Relaxed structures: CrTaO4

In CrTaO4, one Ta atom in 4 was replaced by Nb or W. All runs used one cell of 24 atoms, in which the atoms and the lattice relaxed.

CrTaO4 (Cmmm), spin-polarized, relaxed in PBEsol (VASP):
{"group": "Cmmm", "cell": {"a": 6.452, "b": 6.556, "c": 3.041}, "sites": [["Cr", "2c", 0, 0.5, 0.5], ["O", "4g", 0.1943, 0.5, 0], ["O", "4j", 0, 0.1976, 0.5], ["Ta", "2a", 0, 0, 0]]}

Nb substituting for Ta in CrTaO4 (Cmmm), 1 in 4, spin-polarized, relaxed in PBEsol (VASP):
{"group": "Immm", "cell": {"a": 6.451, "b": 6.553, "c": 12.149}, "sites": [["Cr", "4j", 0, 0.5, 0.125], ["Cr", "4j", 0, 0.5, 0.3751], ["Nb", "2a", 0, 0, 0], ["O", "4e", 0.1948, 0.5, 0.5], ["O", "4f", 0.1941, 0.5, 0], ["O", "8l", 0, 0.1976, 0.3751], ["O", "8l", 0, 0.1984, 0.1254], ["O", "8m", 0.1941, 0.5, 0.2501], ["Ta", "2c", 0, 0, 0.5], ["Ta", "4i", 0, 0, 0.2489]]}

W substituting for Ta in CrTaO4 (Cmmm), 1 in 4, spin-polarized, relaxed in PBEsol (VASP):
{"group": "Immm", "cell": {"a": 6.455, "b": 6.589, "c": 12.018}, "sites": [["Cr", "4j", 0, 0.5, 0.1242], ["Cr", "4j", 0, 0.5, 0.3739], ["O", "4e", 0.2016, 0.5, 0.5], ["O", "4f", 0.195, 0.5, 0], ["O", "8l", 0, 0.1982, 0.3742], ["O", "8l", 0, 0.2022, 0.1221], ["O", "8m", 0.195, 0.5, 0.251], ["Ta", "2c", 0, 0, 0.5], ["Ta", "4i", 0, 0, 0.2466], ["W", "2a", 0, 0, 0]]}
